Crystal record: Ni3Rh (Pm-3m)

This crystal was modelled from Rh (Fm-3m) by replacing 75% of the Rh by Ni in an ordered pattern.

How was it computed?
We optimised the atoms and lattice with plane-wave PBE in VASP, keeping the symmetry. For comparison we relaxed it with the machine-learned potential SevenNet-0.

Computing times, on virtual CPUs of a shared server
Method | k-points | One run
PBE (VASP) | 9×9×9 | 80 s on 1 CPU
SevenNet-0 | n/a | under 1 s on 1 CPU
One run is the wall time to compute the 4-atom cell from scratch, at fixed geometry with those k-points, plus any analysis of its bands, orbitals and charges, which differs between methods.

The plasma energy is the unscreened one, from the bands' slopes on the Fermi surface, which was sampled on a fine grid of its own, and not on the k-mesh. It is not the plasmon's energy, which is shifted by transitions between bands. Among metals that have been measured, Drude fits to optical data mostly come within 10% of such values for simple and noble metals. They are up to about 40% lower for transition metals and their compounds, and lower still for strongly correlated ones. Bulk Ni3Rh was computed with parallel spins. At its relaxed geometry under PBE, the lower of two antiparallel starts ends about 20 meV per magnetic atom higher, and no other order was tried.

What does the calculation predict?
Formation energy (eV/atom): PBE gives 0.033, SevenNet-0 gives 0.064
Spin moment per atom (μB): PBE gives 0.72
Volume per atom (Å³): PBE gives 11.84, SevenNet-0 gives 11.80
Drude plasma energy (mean over directions), in eV: PBE gives 6.10

It has no band gap in PBE, and the states at the Fermi level are mainly Ni d and Rh d.

What is known of its stability?
At 0 K, PBE finds no imaginary vibration at the zone centre. In PBE it is unstable against its elements.

Where are the atoms?
{"space_group": "Pm-3m (No. 221)", "abc_angstrom": [3.618, 3.618, 3.618], "angles": [90, 90, 90], "sites": [["Ni", "3d", 0, 0, 0.5], ["Rh", "1b", 0.5, 0.5, 0.5]]}